Computed properties of Sb2SSe2 (P-3m1)

This crystal was modelled from In2SSe2 (C2/m; itself made from In2Se3 by substitution) by replacing In by Sb.

VASP relaxed the cell in r2SCAN+D3(BJ), with PBE PAW potentials (S, Se, Sb), a 450 eV cutoff, Gaussian smearing of 0.1 eV. That geometry also served for the hybrid HSE06+D3(BJ) (VASP). A copy was also relaxed with rev-vdW-DF2 (VASP).

Computing times, on virtual CPUs of a shared Intel Xeon server
Method | k-points | One run
r2SCAN+D3(BJ) (VASP) | 11×11×4 | not given
r2SCAN+D3(BJ) (GPAW) | 11×11×4 | 4.6 min on 6 CPUs
rev-vdW-DF2 (VASP) | 11×11×4 | not given
TM (VASP) | 11×11×4 | not given
SCAN (GPAW) | 11×11×4 | 4.6 min on 4 CPUs
HSE06+D3(BJ) (VASP) | 6×6×2 | not given
HSE12 (VASP) | 6×6×2 | not given
RPA@r2SCAN (VASP) | n/a | not given
One run is the wall time to compute the 5-atom cell from scratch, at fixed geometry with those k-points, plus any analysis of its bands, orbitals and charges, which differs between methods. The RPA's time for a cell covers about twenty starts of its program, on the primitive cell and several k-meshes, which count as one run.

Spin-orbit coupling is left out of the properties listed below, though the crystal holds Sb. The formation energy's elemental references include the S8 molecule.

Band gap (eV): r2SCAN+D3(BJ) gives 0.21, HSE06+D3(BJ) gives 0.39, rev-vdW-DF2 gives 0.00
Formation energy (eV/atom): r2SCAN+D3(BJ) gives −0.294, rev-vdW-DF2 gives −0.306
Volume per atom (Å³): r2SCAN+D3(BJ) gives 26.41, rev-vdW-DF2 gives 26.68

The r2SCAN+D3(BJ) gap is so narrow that the bands may be crossed or inverted.

A sample of this composition has been made, with a cell that fits Pnma (Moustafa et al., 2009).

The RPA's numerical error is about 5 meV per atom in a crystal with a clear gap and 15 in one without, or at times three times that, so it doesn't resolve smaller differences. In RPA@r2SCAN (VASP), at the r2SCAN+D3(BJ) geometry, this crystal's formation energy from the elements is −0.266 eV/atom.

The crystal is trigonal (P-3m1). Its primitive cell in POSCAR format:
Sb2SSe2
1.0
3.4389 -1.9855 0.0051
3.4389 1.9855 0.0051
-0.0144 0 9.6686
S Se Sb
1 2 2
Direct
0 0 0
0.6667 0.6667 0.3437
0.3333 0.3333 0.6563
0.6667 0.6667 0.8183
0.3333 0.3333 0.1817

Sb has 3 S at 2.89 and 3 Se at 2.78 Å.